MgMnCoPt (P-43m)

MgMnCoPt was built from MgMnRhPt (F-43m) by replacing Rh by Co, then rearranging the Co and Pt atoms into a pattern of space group P-43m.

How was it computed?
The DFT code relaxed the cell in PBEsol, with the DFT code's soft PAW datasets, plane waves to 420 eV, Gaussian smearing of 0.1 eV. That geometry also served for the hybrid HSE06.

Computing times, on virtual CPUs of a shared AMD EPYC server
Method | k-points | One run
PBEsol | 5×5×5 | 83 s on 1 CPU
r2SCAN | 5×5×5 | 81 s on 1 CPU
HSE06 | 5×5×5 | 79 s on 16 CPUs
HSE12 | 5×5×5 | 1.8 min on 16 CPUs
PBEsol+DMFT (w2dynamics) | 6×6×6 | not given
One run is the wall time to compute the 16-atom cell from scratch, at fixed geometry with those k-points, plus any analysis of its bands, orbitals and charges, which differs between methods. DMFT's k-points and times are for primitive cells, which can have fewer atoms, and one run covers its bands and all the iterations of its loop.

The formation energy's elemental references include antiferromagnetic fcc Mn. HSE06 tends to make a metal's bands too wide and its moments too large, so a GGA is often nearer to measurement. Bulk MgMnCoPt (P-43m order) was computed with parallel spins. At its relaxed geometry under PBEsol, one antiparallel start ends about 50 meV per magnetic atom higher, and no other order was tried.

Where are the atoms?
The crystal is cubic (P-43m). Its primitive cell in fractional coordinates:
a, b, c = 5.96, 5.96, 5.96 Å; α, β, γ = 90°, 90°, 90°
Mg 0.0066 0.0066 0.9934
Mg 0.0066 0.4934 0.5066
Mg 0.4934 0.0066 0.5066
Mg 0.4934 0.4934 0.9934
Mn 0.4855 0.4855 0.5145
Mn 0.4855 0.0145 0.9855
Mn 0.0145 0.4855 0.9855
Mn 0.0145 0.0145 0.5145
Co 0.25 0.25 0.25
Co 0.25 0.75 0.75
Co 0.75 0.25 0.75
Co 0.25 0.25 0.75
Pt 0.75 0.75 0.25
Pt 0.75 0.75 0.75
Pt 0.75 0.25 0.25
Pt 0.25 0.75 0.25

What does the calculation predict?
Property | Method and value
Formation energy (eV/atom) | PBEsol gives −0.185
Spin moment per atom (μB) | PBEsol gives 1.04, HSE06 gives 1.33
Volume per atom (Å³) | PBEsol gives 13.23

It has no band gap in PBEsol, and the states at the Fermi level are mainly Co d and Mn d. It has none in HSE06 or HSE12 either. r2SCAN in a DFT program disagrees on the formation energy, giving −0.355 eV/atom. Dynamical mean-field theory (PBEsol+DMFT in w2dynamics; U = 7.3 eV and J = 0.88 eV on Co d; U = 6 eV and J = 0.76 eV on Mn d) describes the paramagnet at 600 K. Such results depend on U and J. The paramagnet is a bad metal, in which d electrons of Mn scatter too strongly to form quasiparticles, so it has no mass enhancement. It has unscreened d moments of up to 3.6 μB.

What is known of its stability?
At 0 K, r2SCAN in a DFT program finds no imaginary vibration at the zone centre.